Tetragonal WPtCu from first principles

WPtCu was built from WPtNi (I4mm) by replacing Ni by Cu.

Method
Structure relaxed by r2SCAN in a DFT program. Relaxed separately: the hybrid HSE06.

Computing times, on virtual CPUs of a shared AMD EPYC server
Method | k-points | One run
r2SCAN | 13×13×13 | 65 s on 1 CPU
r2SCAN+rVV10 | 13×13×13 | 35 s on 1 CPU
HSEsol | 11×11×11 | 54 s on 6 CPUs
HSE06 | 11×11×11 | 61 s on 6 CPUs
One run is the wall time to compute the 3-atom cell from scratch, at fixed geometry with those k-points, plus any analysis of its bands, orbitals and charges, which differs between methods.

The plasma energy is the unscreened one, from the bands' slopes on the Fermi surface, which was sampled on a fine grid of its own, and not on the k-mesh. It is not the plasmon's energy, which is shifted by transitions between bands. Among metals that have been measured, Drude fits to optical data mostly come within 10% of such values for simple and noble metals. They are up to about 40% lower for transition metals and their compounds, and lower still for strongly correlated ones. The mean over directions is a root mean square. Spin-orbit coupling can matter with Pt and W: in tests on metals with 5d elements, it lowered the plasma energy by 5% typically and 17% at most. The resistivity is only the part that phonons cause in a perfect, ordered crystal, by the Boltzmann equation with harmonic phonons and no thermal expansion. In tests, half of 74 compounds measured 1.1 to 2 times r2SCAN's value, or 1.2 to 2.1 times PBEsol's, in part from their defects. A quarter measured more, carbides often several times as much, and a few about a third less than was computed. Spin-orbit coupling is left out, and can matter with Pt or W: in tests with Ta, W, Re, Ir and Pt, leaving it out put the resistivity 4 to 36% low. The mean over directions is the inverse of the mean conductivity, and is near a polycrystal's value. HSE06 tends to make a metal's bands too wide and its moments too large, so a GGA is often nearer to measurement.

Structure
The crystal is tetragonal (I4mm). Its primitive cell in extended XYZ format, in Å:
3
Lattice="0 -2.7442 0 -2.7442 0 0 1.3721 -1.3721 -5.6206" pbc="T T T"
Cu -1.372 -1.372 -1.78
W -1.372 -1.372 -5.577
Pt 0 -2.744 -3.625

Stability
At 0 K, r2SCAN finds no imaginary vibration in a supercell of 375 atoms.

Properties
Property | Method and value
Formation energy (eV/atom) | r2SCAN gives −0.037, HSE06 gives −0.018
Volume per atom (Å³) | r2SCAN gives 14.11, HSE06 gives 14.10
Resistivity from phonons at 300 K (mean over directions), in μΩ cm | r2SCAN gives 14.8
Drude plasma energy (mean over directions), in eV | r2SCAN gives 5.24

It has no band gap in r2SCAN, and the states at the Fermi level are mainly W d and Pt d. It has none in HSEsol or HSE06 either. The force field EAM has no result, as it relaxes the crystal to another structure.